Relaxed structures from a DFT study of Mo on Ta's site in Ta3N5 (Cmcm)

They can include metastable forms and reference structures, such as a clean host or a free molecule. Learned potentials proposed many of the starting structures, and made any amorphous part.

A periodic cell (MoN50Ta29, charge -3), relaxed in r2SCAN:
80
Lattice="0 -10.2616 0 0 0 10.2984 -9.6807 -5.1308 0" pbc="T T T"
Ta -7.749 -11.644 0.626
Ta -3.864 -11.64 0.616
Ta -5.816 -6.52 0.622
Ta -1.926 -6.52 0.63
Ta -0.001 -1.356 0.648
N -3.89 -7.117 0.749
N -0.003 -7.074 0.739
N -5.8 -12.244 0.755
N -7.754 -7.105 0.759
N -1.943 -1.973 0.763
N -9.658 -14.895 1.184
N -7.744 -9.788 1.229
N -3.895 -9.79 1.225
N -5.807 -4.661 1.227
N -1.953 -4.659 1.225
N -1.969 -7.582 2.543
N -0.011 -2.523 2.544
N -7.723 -12.707 2.555
Ta -7.785 -8.269 2.59
Ta -3.899 -8.252 2.581
Ta -0.021 -8.239 2.624
N -5.822 -7.557 2.568
Ta -5.817 -3.12 2.586
Ta -1.931 -3.138 2.599
N -3.873 -2.417 2.574
N -0.061 -9.856 3.72
N -7.681 -9.788 3.933
N -3.876 -9.789 3.92
N -5.819 -4.66 3.923
N -2.03 -4.663 3.931
N -0.006 -6.863 4.256
N -5.8 -12.26 4.387
N -7.76 -7.079 4.394
N -3.892 -7.118 4.382
N -1.936 -1.968 4.4
Ta -3.87 -11.64 4.519
Ta -5.818 -6.505 4.532
Ta -7.764 -11.671 4.579
Ta -1.931 -6.541 4.585
Ta -9.678 -6.438 4.67
Mo -0.013 -8.871 5.436
Ta -7.751 -8.906 5.75
Ta -3.856 -8.896 5.786
Ta -5.84 -3.761 5.795
Ta -1.948 -3.773 5.752
N -7.786 -13.457 5.911
N -5.81 -8.301 5.917
N -1.916 -8.332 5.922
N -3.881 -3.175 5.908
N -0.003 -3.236 5.9
N -7.738 -10.752 6.393
N -3.884 -10.753 6.372
N -9.673 -5.568 6.44
N -5.81 -5.62 6.379
N -1.931 -5.624 6.394
N -5.811 -12.977 7.716
Ta -7.772 -12.3 7.713
Ta -3.869 -12.291 7.715
N -3.885 -7.862 7.724
N -7.743 -7.833 7.731
Ta -5.813 -7.161 7.724
Ta -1.889 -7.169 7.718
N -1.943 -2.692 7.716
Ta -0.003 -1.96 7.668
N -0.002 -7.744 7.798
N -7.733 -10.754 9.075
N -3.875 -10.75 9.068
N -5.804 -5.62 9.072
N -1.963 -5.625 9.075
N -0.018 -0.498 9.091
N -7.734 -13.441 9.55
N -5.823 -8.296 9.542
N -3.872 -3.168 9.533
N -0.01 -3.182 9.544
Ta -0.006 -8.906 9.646
N -1.951 -8.311 9.553
Ta -7.78 -8.9 9.668
Ta -3.888 -8.893 9.676
Ta -5.814 -3.77 9.691
Ta -1.929 -3.776 9.677

A periodic cell (MoN50Ta29, charge -3, atomic moments summing to 1.7 μB), relaxed in r2SCAN:
80
Lattice="0 -10.2616 0 0 0 10.2984 -9.6807 -5.1308 0" pbc="T T T"
Ta -7.747 -11.621 0.618
Ta -3.864 -11.623 0.62
Ta -5.801 -6.495 0.624
Ta -1.916 -6.491 0.621
N -9.678 -12.197 0.732
Ta -9.672 -6.465 0.657
N -5.802 -12.223 0.762
N -7.741 -7.086 0.766
N -3.874 -7.093 0.757
N -1.936 -1.954 0.77
N -9.662 -14.877 1.196
N -7.734 -9.771 1.236
N -3.883 -9.769 1.228
N -5.794 -4.638 1.23
N -1.94 -4.64 1.236
N -7.729 -12.666 2.573
Ta -7.778 -8.236 2.594
Ta -3.884 -8.226 2.584
Ta -0.014 -8.225 2.609
N -5.812 -7.537 2.578
N -1.952 -7.534 2.566
Ta -5.814 -3.093 2.586
Ta -1.924 -3.1 2.596
N 0 -2.487 2.562
N -3.866 -2.405 2.579
N -0.051 -9.798 3.745
N -7.701 -9.765 3.932
N -3.868 -9.771 3.917
N -5.812 -4.641 3.92
N -1.999 -4.642 3.929
N -5.793 -12.231 4.388
N -9.679 -12.1 4.359
N -7.755 -7.058 4.412
N -3.881 -7.1 4.393
N -1.924 -1.947 4.41
Ta -7.751 -11.635 4.547
Ta -3.861 -11.618 4.542
Ta -5.811 -6.489 4.542
Ta -1.925 -6.501 4.553
Ta -9.669 -6.395 4.666
Mo -9.674 -14.093 5.598
Ta -7.748 -8.892 5.767
Ta -3.847 -8.871 5.772
Ta -1.936 -3.756 5.759
Ta -5.827 -3.741 5.773
N -7.765 -13.425 5.889
N -9.678 -8.378 5.908
N -5.799 -8.285 5.913
N -1.91 -8.304 5.902
N -3.876 -3.15 5.912
N -7.69 -10.739 6.389
N -3.862 -10.734 6.383
N -5.797 -5.603 6.381
N -1.965 -5.609 6.386
N -9.665 -5.588 6.513
N -5.807 -12.972 7.721
Ta -7.762 -12.284 7.706
Ta -3.859 -12.279 7.718
N -7.731 -7.842 7.737
N -3.87 -7.84 7.721
Ta -5.798 -7.151 7.716
Ta -1.891 -7.154 7.706
Ta -9.674 -7.125 7.686
N -1.945 -2.703 7.731
N -9.674 -12.885 7.775
N -7.735 -10.736 9.075
N -3.876 -10.735 9.074
N -5.803 -5.606 9.073
N -1.946 -5.606 9.073
N -0.003 -0.496 9.108
N -7.732 -13.421 9.545
N -5.807 -8.277 9.546
N -1.943 -8.294 9.543
N -3.87 -3.148 9.545
Ta -0.002 -8.899 9.64
N 0 -3.179 9.564
Ta -7.767 -8.88 9.679
Ta -3.879 -8.881 9.681
Ta -5.811 -3.756 9.683
Ta -1.925 -3.756 9.683

A periodic cell (MoN50Ta29, charge -2, atomic moments summing to 0.9 μB), relaxed in r2SCAN:
80
Lattice="0 -10.2616 0 0 0 10.2984 -9.6807 -5.1308 0" pbc="T T T"
Ta -7.743 -11.627 0.605
Ta -3.868 -11.631 0.618
Ta -5.805 -6.507 0.622
Ta -1.927 -6.503 0.609
Ta -0.002 -1.34 0.648
N -9.678 -12.206 0.745
N -5.805 -12.234 0.761
N -7.748 -7.091 0.764
N -3.876 -7.102 0.758
N -1.942 -1.966 0.767
N -9.671 -14.885 1.201
N -7.736 -9.778 1.23
N -3.878 -9.779 1.225
N -5.803 -4.648 1.228
N -1.945 -4.649 1.227
N -7.73 -12.686 2.575
Ta -7.783 -8.243 2.582
Ta -3.89 -8.243 2.582
Ta -0.002 -8.216 2.591
N -5.812 -7.55 2.575
N -1.952 -7.563 2.568
Ta -5.813 -3.109 2.585
Ta -1.926 -3.114 2.585
N -0.007 -2.498 2.56
N -3.873 -2.414 2.582
N -9.654 -14.944 3.759
N -7.71 -9.776 3.926
N -3.877 -9.784 3.92
N -5.813 -4.653 3.921
N -1.989 -4.646 3.926
N -5.804 -12.248 4.399
N -7.753 -7.084 4.401
N -3.877 -7.11 4.394
N 0.001 -6.985 4.355
N -1.927 -1.956 4.412
Ta -7.749 -11.638 4.54
Ta -3.868 -11.633 4.532
Ta -5.815 -6.5 4.531
Ta -1.931 -6.499 4.527
Ta 0 -1.299 4.667
Mo -0.019 -8.952 5.544
Ta -7.741 -8.9 5.758
Ta -3.852 -8.892 5.78
Ta -5.833 -3.761 5.786
Ta -1.938 -3.765 5.774
N -7.782 -13.44 5.897
N -9.676 -8.378 5.906
N -5.797 -8.299 5.913
N -1.897 -8.335 5.898
N -3.879 -3.167 5.907
N -7.701 -10.75 6.38
N -3.874 -10.747 6.376
N -5.812 -5.618 6.377
N -1.951 -5.627 6.373
N -9.601 -5.593 6.486
N -5.811 -12.98 7.711
Ta -7.766 -12.293 7.701
Ta -3.869 -12.29 7.72
N -3.867 -7.853 7.716
N -7.73 -7.837 7.731
Ta -5.794 -7.159 7.723
Ta -1.882 -7.157 7.705
Ta -9.661 -7.124 7.684
N -1.943 -2.702 7.717
N -9.677 -12.888 7.791
N -7.736 -10.743 9.071
N -3.88 -10.745 9.07
N -5.795 -5.616 9.072
N -1.946 -5.614 9.068
N -0.037 -0.498 9.101
N -7.733 -13.432 9.543
N -5.809 -8.285 9.544
N -1.944 -8.297 9.547
N -3.872 -3.156 9.536
Ta -0.007 -8.903 9.641
N -0.001 -3.181 9.554
Ta -7.769 -8.887 9.677
Ta -3.877 -8.89 9.675
Ta -5.814 -3.765 9.685
Ta -1.925 -3.761 9.678

A periodic cell (MoN50Ta29, charge -2, atomic moments summing to 2.6 μB), relaxed in r2SCAN:
80
Lattice="0 -10.2616 0 0 0 10.2984 -9.6807 -5.1308 0" pbc="T T T"
Ta -7.742 -11.63 0.615
Ta -3.865 -11.633 0.615
Ta -9.675 -6.491 0.63
Ta -5.804 -6.503 0.62
Ta -1.926 -6.5 0.62
N -9.68 -12.222 0.737
N -5.803 -12.229 0.759
N -7.745 -7.099 0.761
N -3.876 -7.1 0.755
N -1.935 -1.967 0.764
N -9.679 -14.902 1.215
N -7.743 -9.781 1.23
N -3.88 -9.779 1.224
N -5.802 -4.648 1.225
N -1.935 -4.649 1.229
N -7.737 -12.677 2.564
Ta -7.768 -8.247 2.581
Ta -3.883 -8.239 2.579
Ta -0.013 -8.242 2.578
N -5.814 -7.558 2.573
N -1.946 -7.544 2.56
Ta -5.819 -3.105 2.58
Ta -1.936 -3.11 2.583
N 0 -2.459 2.57
N -3.868 -2.428 2.573
N -7.725 -9.779 3.928
N -3.867 -9.78 3.915
N -0.019 -9.783 3.852
N -1.966 -4.652 3.924
N -5.814 -4.649 3.918
N -5.8 -12.235 4.382
N -7.748 -7.082 4.393
N -3.878 -7.106 4.384
N 0 -7.041 4.354
N -1.931 -1.963 4.392
Ta -7.753 -11.648 4.541
Ta -3.864 -11.627 4.535
Ta -5.808 -6.496 4.537
Ta -1.925 -6.513 4.545
Ta -9.67 -6.45 4.583
Mo 0 -8.927 5.71
Ta -7.744 -8.902 5.761
Ta -3.853 -8.88 5.769
Ta -5.825 -3.753 5.77
Ta -1.939 -3.766 5.757
N -7.745 -13.414 5.898
N -9.678 -8.339 5.906
N -5.805 -8.291 5.909
N -1.933 -8.286 5.909
N -3.87 -3.163 5.905
N -7.708 -10.745 6.382
N -3.862 -10.745 6.375
N -9.667 -5.637 6.418
N -5.803 -5.613 6.376
N -1.957 -5.614 6.38
N -5.802 -12.971 7.722
Ta -7.751 -12.293 7.708
Ta -3.856 -12.286 7.713
N -7.736 -7.863 7.737
N -3.877 -7.844 7.723
Ta -5.802 -7.158 7.715
Ta -1.908 -7.162 7.71
Ta -9.674 -7.147 7.701
N -1.941 -2.717 7.728
N -9.677 -12.912 7.77
N -7.736 -10.745 9.072
N -3.871 -10.746 9.071
N -9.68 -5.623 9.083
N -5.808 -5.616 9.072
N -1.945 -5.614 9.071
N -7.735 -13.429 9.544
N -5.809 -8.29 9.544
N -1.944 -8.3 9.542
N -3.87 -3.161 9.542
Ta -0.004 -8.896 9.65
N -0.001 -3.169 9.551
Ta -7.756 -8.892 9.67
Ta -3.88 -8.892 9.678
Ta -5.812 -3.764 9.679
Ta -1.935 -3.767 9.675

A periodic cell (MoN50Ta29, atomic moments summing to 0.9 μB), relaxed in r2SCAN:
80
Lattice="0 -10.2616 0 0 0 10.2984 -9.6807 -5.1308 0" pbc="T T T"
Ta -7.734 -11.641 0.616
Ta -3.866 -11.636 0.612
Ta -9.677 -6.502 0.622
Ta -5.805 -6.505 0.617
Ta -1.935 -6.51 0.619
N -9.679 -12.242 0.76
N -5.803 -12.236 0.759
N -7.748 -7.111 0.756
N -3.874 -7.106 0.755
N -1.932 -1.979 0.758
N -7.742 -9.785 1.227
N -3.863 -9.786 1.22
N 0.001 -9.789 1.226
N -5.813 -4.655 1.222
N -1.94 -4.654 1.226
N -7.742 -12.695 2.565
Ta -7.739 -8.252 2.575
Ta -3.88 -8.252 2.574
Ta -0.011 -8.242 2.581
N -5.81 -7.577 2.568
N -1.94 -7.565 2.564
Ta -5.823 -3.119 2.58
Ta -1.961 -3.119 2.579
N -3.874 -2.443 2.573
N -0.001 -2.408 2.591
N -7.745 -9.777 3.928
N -3.873 -9.785 3.92
N -0.005 -9.772 3.939
N -5.814 -4.657 3.92
N -1.937 -4.646 3.926
N -5.812 -12.242 4.387
N -7.738 -7.096 4.386
N -3.866 -7.109 4.383
N 0.001 -7.083 4.354
N -1.94 -1.97 4.39
Ta -7.761 -11.644 4.529
Ta -3.874 -11.634 4.532
Ta -9.671 -6.506 4.475
Ta -5.794 -6.502 4.54
Ta -1.914 -6.507 4.53
Mo -0.005 -8.989 5.809
Ta -7.741 -8.888 5.762
Ta -3.848 -8.892 5.765
Ta -5.836 -3.763 5.767
Ta -1.94 -3.755 5.765
N -7.765 -13.43 5.895
N -5.803 -8.305 5.914
N -1.91 -8.299 5.895
N -9.677 -8.242 5.912
N -3.872 -3.17 5.909
N -7.76 -10.746 6.37
N -3.863 -10.749 6.371
N -9.671 -5.564 6.402
N -5.803 -5.62 6.373
N -1.914 -5.615 6.37
N -9.674 -12.971 7.731
N -5.813 -12.967 7.714
Ta -7.746 -12.285 7.707
Ta -3.868 -12.287 7.714
N -7.736 -7.831 7.728
N -3.857 -7.833 7.716
Ta -5.789 -7.159 7.722
Ta -1.908 -7.154 7.709
N -1.937 -2.701 7.723
Ta -9.667 -7.187 7.773
N -7.737 -10.752 9.07
N -3.869 -10.752 9.07
N -9.676 -5.623 9.067
N -5.811 -5.622 9.071
N -1.935 -5.621 9.07
N -7.743 -13.424 9.541
N -5.801 -8.303 9.534
N -1.931 -8.295 9.54
N -3.875 -3.172 9.533
N 0.001 -3.179 9.526
Ta -7.733 -8.906 9.681
Ta -3.866 -8.899 9.675
Ta -0.001 -8.89 9.682
Ta -5.816 -3.77 9.678
Ta -1.953 -3.777 9.682

A periodic cell (MoN100Ta59, charge +1), relaxed in r2SCAN:
160
Lattice="5.8084 -5.1308 10.2984 5.8084 -5.1308 -10.2984 13.553 5.1308 0" pbc="T T T"
Ta 15.492 -1.37 -9.679
N 13.557 -1.969 -9.533
N 5.809 -4.634 -9.06
Ta 9.675 -3.113 -7.722
Ta 13.542 -3.114 -7.722
N 11.611 -2.427 -7.719
N 15.486 -2.435 -7.719
N 9.677 -4.651 -6.374
N 13.55 -4.645 -6.373
N 15.487 0.481 -6.373
N 5.81 -4.616 -6.335
N 9.662 -1.982 -5.897
N 13.541 -1.968 -5.905
N 17.417 -1.953 -5.906
N 21.304 -1.956 -5.905
Ta 9.692 -6.5 -5.766
Ta 7.723 -1.359 -5.773
Ta 11.598 -1.368 -5.764
Ta 15.472 -1.369 -5.765
Ta 19.36 -1.416 -5.824
Mo 5.808 -3.876 -4.582
Ta 9.663 -3.765 -4.528
Ta 13.546 -3.762 -4.528
Ta 17.422 -3.752 -4.524
Ta 15.507 1.365 -4.527
N 3.946 -3.199 -4.4
N 7.672 -3.198 -4.397
N 11.604 -3.171 -4.388
N 15.49 -3.163 -4.385
N 19.362 -3.078 -4.392
N 13.566 1.959 -4.388
N 9.681 -5.615 -3.923
N 13.555 -5.612 -3.922
N 7.734 -0.489 -3.931
N 11.607 -0.485 -3.922
N 15.491 -0.483 -3.921
N 19.361 -0.394 -3.872
N 11.621 -7.831 -2.572
Ta 9.688 -7.15 -2.57
Ta 13.562 -7.146 -2.574
N 9.66 -2.705 -2.591
N 13.546 -2.694 -2.578
N 17.424 -2.698 -2.567
N 21.3 -2.699 -2.567
Ta 3.907 -2.013 -2.575
Ta 7.72 -2.013 -2.574
Ta 11.605 -2.018 -2.578
Ta 15.486 -2.018 -2.57
N 11.628 2.435 -2.576
N 15.513 2.423 -2.591
Ta 13.572 3.108 -2.581
N 5.809 -2.693 -2.549
Ta 19.364 -2.043 -2.505
N 9.676 -5.611 -1.227
N 13.558 -5.607 -1.227
N 17.424 -5.611 -1.222
N 21.309 -5.614 -1.222
N 3.882 -0.482 -1.227
N 7.741 -0.481 -1.226
N 11.616 -0.478 -1.225
N 15.491 -0.481 -1.221
N 19.361 -0.484 -1.227
N 9.685 -8.291 -0.757
N 13.558 -8.286 -0.76
N 3.871 -3.156 -0.753
N 7.743 -3.155 -0.754
N 11.608 -3.153 -0.765
N 15.483 -3.158 -0.758
N 19.36 -3.169 -0.76
N 9.687 1.973 -0.761
N 13.562 1.982 -0.763
Ta 11.625 -8.888 -0.624
Ta 9.673 -3.756 -0.621
Ta 13.544 -3.755 -0.619
Ta 17.409 -3.766 -0.607
Ta 21.313 -3.768 -0.609
Ta 5.808 -3.749 -0.621
Ta 7.749 1.37 -0.618
Ta 11.624 1.374 -0.622
Ta 15.495 1.372 -0.62
Ta 9.665 -6.486 0.615
Ta 13.57 -6.487 0.613
Ta 17.43 -6.499 0.621
Ta 3.872 -1.366 0.618
Ta 7.744 -1.367 0.62
Ta 11.615 -1.364 0.618
Ta 15.487 -1.365 0.622
Ta 19.357 -1.364 0.636
Ta 13.556 3.78 0.608
N 11.618 -7.083 0.754
N 15.495 -7.099 0.758
N 5.807 -1.974 0.764
N 9.68 -1.966 0.762
N 13.551 -1.965 0.761
N 17.423 -1.97 0.764
N 21.292 -1.97 0.759
N 11.626 3.166 0.767
N 15.486 3.166 0.769
N 5.807 -4.648 1.227
N 9.672 -4.64 1.225
N 13.553 -4.639 1.225
N 17.42 -4.646 1.231
N 21.3 -4.648 1.229
N 3.873 0.485 1.224
N 7.74 0.485 1.225
N 11.62 0.49 1.228
N 15.489 0.489 1.229
Ta 11.614 -8.185 2.526
N 9.671 -7.554 2.561
N 13.561 -7.553 2.56
Ta 5.813 -3.117 2.578
Ta 9.68 -3.106 2.576
Ta 13.549 -3.105 2.576
Ta 17.419 -3.109 2.582
Ta 21.295 -3.112 2.58
N 3.874 -2.436 2.578
N 7.745 -2.426 2.578
N 11.617 -2.417 2.579
N 15.488 -2.419 2.581
N 19.362 -2.424 2.577
Ta 11.596 2.018 2.572
Ta 15.505 2.018 2.572
N 13.553 2.736 2.605
N 5.82 -4.651 3.928
N 9.68 -4.642 3.923
N 13.558 -4.641 3.923
N 17.413 -4.646 3.926
N 11.623 0.496 3.931
N 15.482 0.494 3.932
N 11.617 -7.073 4.336
N 5.813 -1.973 4.392
N 9.684 -1.968 4.395
N 13.555 -1.968 4.394
N 17.43 -1.966 4.396
N 21.313 -1.981 4.401
Ta 9.701 -6.491 4.524
Ta 7.748 -1.365 4.534
Ta 11.62 -1.36 4.536
Ta 15.49 -1.362 4.537
Ta 19.373 -1.373 4.536
Ta 5.815 -3.764 5.769
Ta 9.687 -3.76 5.769
Ta 13.558 -3.759 5.77
Ta 17.43 -3.762 5.769
Ta 15.494 1.377 5.775
N 3.872 -3.165 5.915
N 7.749 -3.161 5.914
N 11.622 -3.15 5.911
N 15.494 -3.152 5.912
N 9.698 -5.621 6.367
N 11.637 -0.47 6.382
N 15.476 -0.471 6.382
N 19.372 -0.486 6.378
N 9.687 -2.7 7.723
N 13.559 -2.701 7.724
Ta 11.626 -2.015 7.727
Ta 15.499 -2.017 7.726
N 19.375 -0.477 9.074
N 11.622 -3.156 9.538
Ta 9.687 -3.76 9.678

A periodic cell (MoN100Ta59, charge -1, atomic moments summing to 1.8 μB), relaxed in r2SCAN:
160
Lattice="5.8084 -5.1308 10.2984 5.8084 -5.1308 -10.2984 13.553 5.1308 0" pbc="T T T"
Ta 15.491 -1.365 -9.681
N 13.555 -1.966 -9.538
N 5.807 -4.643 -9.084
Ta 9.679 -3.109 -7.724
Ta 13.553 -3.107 -7.724
N 11.62 -2.426 -7.728
N 15.49 -2.425 -7.725
N 5.806 -4.649 -6.421
N 9.671 -4.645 -6.376
N 13.55 -4.646 -6.376
N 15.5 0.485 -6.374
N 9.683 -1.971 -5.914
N 13.552 -1.969 -5.909
N 17.425 -1.97 -5.904
N 21.297 -1.969 -5.905
Ta 9.677 -6.495 -5.768
Ta 7.735 -1.373 -5.761
Ta 11.614 -1.371 -5.765
Ta 15.492 -1.364 -5.765
Ta 19.362 -1.341 -5.732
Mo 5.807 -3.776 -4.607
Ta 9.656 -3.753 -4.525
Ta 13.546 -3.758 -4.532
Ta 17.423 -3.763 -4.532
Ta 15.516 1.378 -4.525
N 3.897 -3.157 -4.386
N 7.725 -3.152 -4.389
N 11.612 -3.16 -4.388
N 15.485 -3.162 -4.387
N 19.361 -3.193 -4.39
N 13.561 1.967 -4.388
N 9.671 -5.611 -3.926
N 13.552 -5.612 -3.925
N 7.75 -0.478 -3.919
N 11.62 -0.484 -3.921
N 15.501 -0.481 -3.924
N 19.371 -0.493 -3.911
N 11.619 -7.828 -2.577
Ta 9.684 -7.147 -2.577
Ta 13.558 -7.147 -2.575
N 9.68 -2.708 -2.572
N 13.552 -2.702 -2.572
N 17.422 -2.7 -2.577
N 21.301 -2.702 -2.578
Ta 3.901 -2.022 -2.576
Ta 7.726 -2.022 -2.58
Ta 11.614 -2.023 -2.575
Ta 15.492 -2.017 -2.576
Ta 19.365 -2.008 -2.593
N 11.62 2.426 -2.573
N 15.491 2.424 -2.571
Ta 13.566 3.106 -2.574
N 5.81 -2.656 -2.516
N 9.683 -5.612 -1.228
N 13.56 -5.61 -1.228
N 17.431 -5.612 -1.227
N 21.301 -5.613 -1.227
N 3.87 -0.48 -1.221
N 7.752 -0.48 -1.22
N 11.618 -0.483 -1.224
N 15.49 -0.482 -1.224
N 19.359 -0.479 -1.218
N 9.679 -8.29 -0.763
N 13.555 -8.29 -0.763
N 11.62 -3.159 -0.757
N 15.491 -3.159 -0.76
N 19.362 -3.161 -0.758
N 9.684 1.971 -0.759
N 13.552 1.971 -0.757
N 3.866 -3.16 -0.747
N 7.754 -3.16 -0.746
Ta 11.615 -8.892 -0.623
Ta 5.809 -3.757 -0.638
Ta 9.681 -3.76 -0.617
Ta 13.555 -3.759 -0.618
Ta 17.431 -3.758 -0.62
Ta 21.292 -3.759 -0.621
Ta 7.747 1.368 -0.617
Ta 11.619 1.369 -0.616
Ta 15.489 1.37 -0.616
Ta 9.681 -6.498 0.615
Ta 13.556 -6.497 0.616
Ta 17.428 -6.497 0.617
Ta 3.874 -1.368 0.619
Ta 7.747 -1.367 0.618
Ta 11.619 -1.367 0.62
Ta 15.49 -1.366 0.619
Ta 19.362 -1.362 0.619
Ta 13.554 3.765 0.622
N 11.619 -7.093 0.748
N 15.492 -7.096 0.756
N 5.81 -1.959 0.765
N 9.685 -1.969 0.765
N 13.555 -1.97 0.763
N 17.425 -1.968 0.761
N 21.297 -1.967 0.757
N 11.617 3.163 0.762
N 15.488 3.163 0.764
N 5.809 -4.645 1.232
N 9.681 -4.648 1.228
N 13.555 -4.647 1.227
N 17.426 -4.646 1.226
N 21.294 -4.646 1.225
N 3.872 0.486 1.226
N 7.746 0.486 1.228
N 11.617 0.483 1.226
N 15.486 0.483 1.228
Ta 11.613 -8.224 2.569
N 9.676 -7.56 2.565
N 13.56 -7.556 2.565
Ta 5.804 -3.112 2.571
Ta 9.677 -3.113 2.578
Ta 13.553 -3.113 2.579
Ta 17.425 -3.112 2.575
Ta 21.294 -3.111 2.575
N 3.872 -2.429 2.574
N 7.746 -2.428 2.576
N 11.619 -2.431 2.577
N 15.492 -2.429 2.575
N 19.361 -2.431 2.576
Ta 11.619 2.023 2.579
Ta 15.48 2.023 2.579
N 13.552 2.688 2.569
N 5.811 -4.649 3.925
N 9.664 -4.644 3.929
N 13.569 -4.643 3.929
N 17.426 -4.648 3.924
N 11.611 0.483 3.922
N 15.495 0.481 3.923
N 11.617 -7.043 4.343
N 5.808 -1.968 4.391
N 9.681 -1.966 4.39
N 13.555 -1.964 4.39
N 17.428 -1.971 4.389
N 21.299 -1.972 4.385
Ta 9.692 -6.502 4.539
Ta 7.742 -1.366 4.531
Ta 11.617 -1.367 4.533
Ta 15.494 -1.369 4.533
Ta 19.368 -1.371 4.534
Ta 5.809 -3.764 5.765
Ta 9.681 -3.762 5.767
Ta 13.56 -3.762 5.767
Ta 17.436 -3.763 5.768
Ta 15.491 1.367 5.766
N 3.876 -3.163 5.91
N 7.745 -3.159 5.912
N 11.62 -3.163 5.911
N 15.495 -3.161 5.911
N 9.683 -5.611 6.378
N 11.612 -0.486 6.375
N 15.5 -0.486 6.376
N 19.365 -0.485 6.378
N 9.682 -2.698 7.725
N 13.557 -2.698 7.726
Ta 11.623 -2.019 7.724
Ta 15.498 -2.02 7.725
N 19.365 -0.483 9.071
N 11.619 -3.16 9.538
Ta 9.682 -3.763 9.681

A periodic cell (MoN100Ta59, charge -3), relaxed in r2SCAN:
160
Lattice="5.8084 -5.1308 10.2984 5.8084 -5.1308 -10.2984 13.553 5.1308 0" pbc="T T T"
Ta 15.491 -1.355 -9.68
N 13.559 -1.965 -9.543
N 5.808 -4.632 -9.133
Ta 9.692 -3.105 -7.723
Ta 13.565 -3.097 -7.722
N 11.637 -2.409 -7.732
N 15.49 -2.407 -7.719
N 5.809 -4.712 -6.578
N 9.673 -4.643 -6.376
N 13.555 -4.641 -6.373
N 15.505 0.485 -6.376
N 9.705 -1.973 -5.924
N 13.557 -1.969 -5.902
N 17.434 -1.954 -5.9
N 21.287 -1.949 -5.899
Ta 9.673 -6.485 -5.763
Ta 11.615 -1.372 -5.762
Ta 15.497 -1.356 -5.764
Ta 7.723 -1.422 -5.695
Ta 19.359 -1.286 -5.651
Mo 5.81 -3.662 -4.88
Ta 13.553 -3.751 -4.527
Ta 17.433 -3.754 -4.522
Ta 9.661 -3.742 -4.519
Ta 15.511 1.386 -4.519
N 3.9 -3.18 -4.372
N 7.721 -3.175 -4.373
N 11.62 -3.155 -4.382
N 15.487 -3.157 -4.379
N 19.359 -3.199 -4.381
N 13.552 1.969 -4.388
N 9.692 -5.6 -3.922
N 13.559 -5.606 -3.919
N 7.698 -0.478 -3.889
N 11.619 -0.48 -3.911
N 15.472 -0.473 -3.919
N 19.359 -0.413 -3.893
N 11.619 -7.805 -2.584
Ta 9.68 -7.129 -2.567
Ta 13.56 -7.141 -2.563
N 9.686 -2.708 -2.567
N 13.551 -2.706 -2.563
N 17.421 -2.67 -2.574
N 21.294 -2.667 -2.577
Ta 3.91 -2.031 -2.571
Ta 7.714 -2.031 -2.57
Ta 11.613 -2.023 -2.566
Ta 15.488 -2.007 -2.569
Ta 19.36 -1.917 -2.628
N 11.616 2.423 -2.565
N 15.487 2.425 -2.572
Ta 13.559 3.105 -2.567
N 5.812 -2.628 -2.48
N 9.673 -5.606 -1.221
N 13.569 -5.609 -1.221
N 17.437 -5.605 -1.227
N 21.295 -5.603 -1.225
N 3.852 -0.481 -1.211
N 7.776 -0.483 -1.205
N 11.617 -0.487 -1.213
N 15.479 -0.476 -1.217
N 19.355 -0.463 -1.19
N 9.673 -8.284 -0.765
N 13.555 -8.29 -0.759
N 15.49 -3.154 -0.757
N 19.355 -3.15 -0.758
N 9.687 1.973 -0.754
N 13.551 1.964 -0.756
N 3.862 -3.16 -0.732
N 7.759 -3.16 -0.728
N 11.622 -3.16 -0.745
Ta 11.611 -8.894 -0.624
Ta 9.686 -3.767 -0.599
Ta 13.562 -3.767 -0.606
Ta 5.811 -3.738 -0.63
Ta 17.444 -3.745 -0.625
Ta 21.274 -3.738 -0.625
Ta 7.754 1.366 -0.613
Ta 11.621 1.366 -0.606
Ta 15.487 1.376 -0.604
Ta 9.692 -6.514 0.643
Ta 13.543 -6.513 0.645
Ta 17.428 -6.491 0.618
Ta 3.873 -1.364 0.627
Ta 7.76 -1.368 0.633
Ta 11.618 -1.374 0.637
Ta 15.48 -1.364 0.627
Ta 19.356 -1.35 0.632
Ta 13.55 3.785 0.626
N 11.618 -7.064 0.735
N 15.506 -7.099 0.749
N 5.815 -1.954 0.771
N 9.689 -1.971 0.786
N 13.553 -1.972 0.778
N 17.416 -1.965 0.762
N 21.282 -1.966 0.754
N 11.614 3.169 0.761
N 15.488 3.172 0.769
N 9.691 -4.653 1.241
N 13.554 -4.65 1.238
N 17.428 -4.64 1.227
N 21.277 -4.641 1.221
N 3.896 0.487 1.23
N 7.753 0.49 1.237
N 11.613 0.482 1.234
N 15.491 0.486 1.235
N 5.804 -4.635 1.251
N 9.649 -7.582 2.545
N 13.589 -7.579 2.546
N 13.551 2.633 2.536
Ta 11.616 -8.223 2.643
Ta 5.801 -3.107 2.581
Ta 9.671 -3.141 2.613
Ta 13.563 -3.14 2.608
Ta 17.422 -3.111 2.578
Ta 21.29 -3.109 2.575
N 11.621 -2.451 2.596
N 3.876 -2.415 2.587
N 7.744 -2.422 2.59
N 15.49 -2.416 2.583
N 19.343 -2.425 2.574
Ta 11.637 2.029 2.587
Ta 15.465 2.032 2.59
N 5.804 -4.642 3.935
N 17.425 -4.646 3.929
N 11.606 0.488 3.93
N 15.494 0.492 3.932
N 9.581 -4.647 3.955
N 13.66 -4.644 3.955
N 11.62 -6.783 4.189
N 5.81 -1.958 4.407
N 9.682 -1.959 4.405
N 13.556 -1.954 4.404
N 17.423 -1.966 4.394
N 21.279 -1.971 4.374
Ta 7.739 -1.359 4.539
Ta 11.616 -1.364 4.538
Ta 15.495 -1.36 4.54
Ta 19.367 -1.369 4.54
Ta 9.705 -6.554 4.607
Ta 5.807 -3.758 5.775
Ta 9.678 -3.769 5.758
Ta 13.563 -3.768 5.756
Ta 17.433 -3.761 5.773
Ta 15.485 1.379 5.778
N 3.872 -3.159 5.915
N 7.745 -3.159 5.923
N 11.622 -3.159 5.913
N 15.496 -3.153 5.923
N 9.733 -5.611 6.408
N 11.612 -0.48 6.38
N 15.504 -0.478 6.382
N 19.359 -0.482 6.379
N 9.686 -2.688 7.736
N 13.559 -2.688 7.737
Ta 11.622 -2.018 7.728
Ta 15.492 -2.015 7.733
N 19.354 -0.484 9.049
N 11.626 -3.163 9.539
Ta 9.684 -3.761 9.683
